Relaxed structures: NiB

The amount of O in NiB was varied, by putting it in place of one B atom in cells of 24, 16 and 8 atoms. In each cell the atoms and the lattice relaxed.

NiB (Cmcm), relaxed in r2SCAN+rVV10:
{"group": "Cmcm", "cell": {"a": 2.91, "b": 7.298, "c": 2.958}, "sites": [["B", "4c", 0, 0.4318, 0.75], ["Ni", "4c", 0, 0.1469, 0.75]]}

NiB (Cmcm), relaxed in HISS:
{"group": "Cmcm", "cell": {"a": 2.845, "b": 7.322, "c": 2.96}, "sites": [["B", "4c", 0, 0.4326, 0.75], ["Ni", "4c", 0, 0.1465, 0.75]]}

O substituting for B in NiB (Cmcm), 8.33% O, relaxed in r2SCAN:
{"group": "Imm2", "cell": {"a": 5.758, "b": 9.146, "c": 7.37}, "sites": [["B", "2a", 0, 0, 0.943], ["B", "4c", 0.2353, 0.5, 0.3131], ["B", "4d", 0, 0.1674, 0.447], ["B", "4d", 0, 0.3362, 0.9462], ["B", "8e", 0.2498, 0.1641, 0.3035], ["Ni", "2a", 0, 0, 0.2281], ["Ni", "2b", 0, 0.5, 0.75], ["Ni", "4c", 0.2453, 0, 0.5304], ["Ni", "4d", 0, 0.1703, 0.7282], ["Ni", "4d", 0, 0.3185, 0.2233], ["Ni", "8e", 0.2367, 0.1784, 0.0202], ["O", "2b", 0, 0.5, 0.4077]]}

O substituting for B in NiB (Cmcm), 8.33% O, relaxed in PBEsol:
{"group": "Imm2", "cell": {"a": 5.775, "b": 9.07, "c": 7.345}, "sites": [["B", "2b", 0, 0.5, 0.8067], ["B", "4c", 0.2355, 0, 0.4368], ["B", "4d", 0, 0.1638, 0.804], ["B", "4d", 0, 0.3329, 0.3032], ["B", "8e", 0.2498, 0.336, 0.4461], ["Ni", "2a", 0, 0, 0.0028], ["Ni", "2b", 0, 0.5, 0.5217], ["Ni", "4c", 0.2461, 0.5, 0.2203], ["Ni", "4d", 0, 0.1807, 0.5266], ["Ni", "4d", 0, 0.3302, 0.0216], ["Ni", "8e", 0.2373, 0.3226, 0.7295], ["O", "2a", 0, 0, 0.341]]}

O substituting for B in NiB (Cmcm), 8.33% O, relaxed in r2SCAN+rVV10:
{"group": "Imm2", "cell": {"a": 5.749, "b": 9.115, "c": 7.355}, "sites": [["B", "2b", 0, 0.5, 0.8067], ["B", "4c", 0.2353, 0, 0.437], ["B", "4d", 0, 0.1637, 0.8037], ["B", "4d", 0, 0.3327, 0.3029], ["B", "8e", 0.2498, 0.3359, 0.4468], ["Ni", "2a", 0, 0, 0.0013], ["Ni", "2b", 0, 0.5, 0.5221], ["Ni", "4c", 0.2456, 0.5, 0.2197], ["Ni", "4d", 0, 0.1811, 0.5268], ["Ni", "4d", 0, 0.3299, 0.0217], ["Ni", "8e", 0.2371, 0.3218, 0.7297], ["O", "2a", 0, 0, 0.3407]]}

O substituting for B in NiB (Cmcm), 8.33% O, relaxed in HSE06:
{"group": "Imm2", "cell": {"a": 5.72, "b": 9.062, "c": 7.427}, "sites": [["B", "2b", 0, 0.5, 0.8078], ["B", "4c", 0.2325, 0, 0.4368], ["B", "4d", 0, 0.1658, 0.8032], ["B", "4d", 0, 0.3355, 0.3023], ["B", "8e", 0.2498, 0.1643, 0.9465], ["Ni", "2a", 0, 0, 0.0001], ["Ni", "2b", 0, 0.5, 0.5227], ["Ni", "4c", 0.2467, 0.5, 0.2183], ["Ni", "4d", 0, 0.1835, 0.5275], ["Ni", "4d", 0, 0.3309, 0.0212], ["Ni", "8e", 0.2405, 0.3221, 0.7295], ["O", "2a", 0, 0, 0.3472]]}

O substituting for B in NiB (Cmcm), 8.33% O, relaxed in HISS:
{"group": "Imm2", "cell": {"a": 5.688, "b": 8.982, "c": 7.42}, "sites": [["B", "2b", 0, 0.5, 0.8078], ["B", "4c", 0.2317, 0, 0.4367], ["B", "4d", 0, 0.1664, 0.8029], ["B", "4d", 0, 0.3369, 0.3017], ["B", "8e", 0.2498, 0.1641, 0.9466], ["Ni", "2a", 0, 0, 0.9999], ["Ni", "2b", 0, 0.5, 0.5227], ["Ni", "4c", 0.2473, 0.5, 0.2179], ["Ni", "4d", 0, 0.1848, 0.5275], ["Ni", "4d", 0, 0.331, 0.0207], ["Ni", "8e", 0.2414, 0.322, 0.7299], ["O", "2a", 0, 0, 0.3491]]}

O substituting for B in NiB (Cmcm), 12.5% O, relaxed in r2SCAN:
16
Lattice="1.6409 -3.7385 2.8898 1.6409 3.7385 2.8898 -6.2254 0 -0.1767" pbc="T T T"
B -1.607 0.498 0.614
B -4.708 0.523 0.697
Ni -0.212 1.175 1.87
Ni -4.606 -2.796 2.002
O -4.606 -0.111 2.002
Ni -1.493 -2.727 2.09
B -1.493 -0.566 2.09
Ni -2.774 1.175 2.31
Ni -0.094 -1.109 3.527
B 1.723 0.523 3.483
Ni 1.477 2.549 3.468
Ni -1.251 2.63 3.543
Ni -2.822 -1.19 3.602
B -1.379 0.498 3.566
B 1.675 -0.537 4.893
B -1.379 -0.537 5.067

O substituting for B in NiB (Cmcm), 12.5% O, relaxed in PBEsol:
16
Lattice="1.621 -3.7221 2.8864 1.621 3.7221 2.8864 -6.1762 0 -0.1617" pbc="T T T"
B -1.592 0.501 0.618
B -4.665 0.513 0.708
Ni -0.202 1.164 1.892
Ni -4.574 -2.765 2.013
O -4.574 -0.142 2.013
Ni -1.486 -2.704 2.094
B -1.486 -0.564 2.094
Ni -2.771 1.164 2.296
Ni -0.081 -1.095 3.526
B 1.692 0.513 3.48
Ni 1.46 2.54 3.462
Ni -1.271 2.627 3.548
Ni -2.812 -1.182 3.613
B -1.381 0.501 3.57
B 1.647 -0.536 4.895
B -1.377 -0.536 5.066

O substituting for B in NiB (Cmcm), 12.5% O, relaxed in r2SCAN+rVV10:
16
Lattice="1.6325 -3.7279 2.8835 1.6325 3.7279 2.8835 -6.2027 0 -0.1713" pbc="T T T"
B -1.6 0.499 0.615
B -4.69 0.521 0.699
Ni -0.208 1.171 1.876
Ni -4.591 -2.78 2.002
O -4.591 -0.123 2.002
Ni -1.489 -2.715 2.088
B -1.489 -0.566 2.088
Ni -2.771 1.171 2.3
Ni -0.087 -1.104 3.519
B 1.711 0.521 3.477
Ni 1.472 2.542 3.461
Ni -1.259 2.624 3.54
Ni -2.818 -1.186 3.597
B -1.378 0.499 3.561
B 1.664 -0.537 4.886
B -1.377 -0.537 5.056

O substituting for B in NiB (Cmcm), 12.5% O, relaxed in HSE06:
16
Lattice="1.5989 -3.7561 2.8592 1.5989 3.7561 2.8592 -6.1569 0 -0.1233" pbc="T T T"
B -1.581 0.488 0.633
B -4.657 0.532 0.722
Ni -0.213 1.172 1.906
Ni -4.573 -2.799 2.029
O -4.573 -0.065 2.029
Ni -1.494 -2.732 2.09
B -1.494 -0.583 2.09
Ni -2.776 1.172 2.275
Ni -0.091 -1.117 3.504
B -1.408 0.488 3.548
B 1.668 0.532 3.459
Ni -1.3 2.639 3.536
Ni 1.471 2.556 3.471
Ni -2.861 -1.201 3.569
B 1.618 -0.541 4.876
B -1.409 -0.541 5.023

O substituting for B in NiB (Cmcm), 12.5% O, relaxed in HISS:
16
Lattice="1.5858 -3.7475 2.8453 1.5858 3.7475 2.8453 -6.1091 0 -0.1214" pbc="T T T"
B -1.57 0.486 0.635
B -4.623 0.534 0.715
Ni -0.214 1.166 1.901
Ni -4.538 -2.797 2.02
O -4.538 -0.042 2.02
Ni -1.483 -2.73 2.081
B -1.483 -0.589 2.081
Ni -2.753 1.166 2.261
B 1.656 0.534 3.447
Ni -2.848 -1.197 3.544
Ni -0.086 -1.116 3.486
B -1.397 0.486 3.527
Ni -1.295 2.632 3.521
Ni 1.467 2.55 3.463
B 1.605 -0.541 4.862
B -1.4 -0.541 4.99

O substituting for B in NiB (Cmcm), 25% O, relaxed in r2SCAN:
8
Lattice="1.4748 -3.6877 0 3.3643 0.1768 2.7223 -3.3643 -0.1768 2.7223" pbc="T T T"
Ni -0.052 -1.209 0.575
Ni 1.16 -2.797 2.042
Ni -1.474 -2.719 2.042
B -1.707 -0.735 2.042
O 1.453 0.029 2.042
B 3.286 -3.055 3.284
B -0.079 -3.232 3.522
Ni -0.052 -1.209 3.509

O substituting for B in NiB (Cmcm), 25% O, relaxed in PBEsol:
8
Lattice="1.4898 -3.6775 0 3.3267 0.1476 2.716 -3.3267 -0.1476 2.716" pbc="T T T"
Ni -0.055 -1.196 0.572
Ni 1.212 -2.753 2.037
B -1.673 -0.705 2.037
O 1.451 -0.029 2.037
B 3.269 -3.068 3.282
B -0.058 -3.216 3.508
Ni -0.055 -1.196 3.502
Ni 1.869 -2.547 4.753

O substituting for B in NiB (Cmcm), 25% O, relaxed in r2SCAN+rVV10:
8
Lattice="1.4805 -3.6796 0 3.3449 0.1634 2.7159 -3.3449 -0.1634 2.7159" pbc="T T T"
Ni -0.053 -1.203 0.572
Ni 1.182 -2.772 2.037
Ni -1.464 -2.705 2.037
B -1.69 -0.723 2.037
O 1.447 0.003 2.037
B 3.277 -3.058 3.278
B -0.068 -3.221 3.512
Ni -0.053 -1.203 3.501

O substituting for B in NiB (Cmcm), 25% O, relaxed in HSE06:
8
Lattice="1.4334 -3.681 0 3.34 0.2045 2.7539 -3.34 -0.2045 2.7539" pbc="T T T"
Ni -0.05 -1.209 0.569
O 2.83 -3.577 2.065
Ni 1.067 -2.86 2.065
Ni -1.455 -2.748 2.065
B -1.727 -0.796 2.065
B 3.275 -3.003 3.278
B -0.065 -3.207 3.607
Ni -0.05 -1.209 3.562
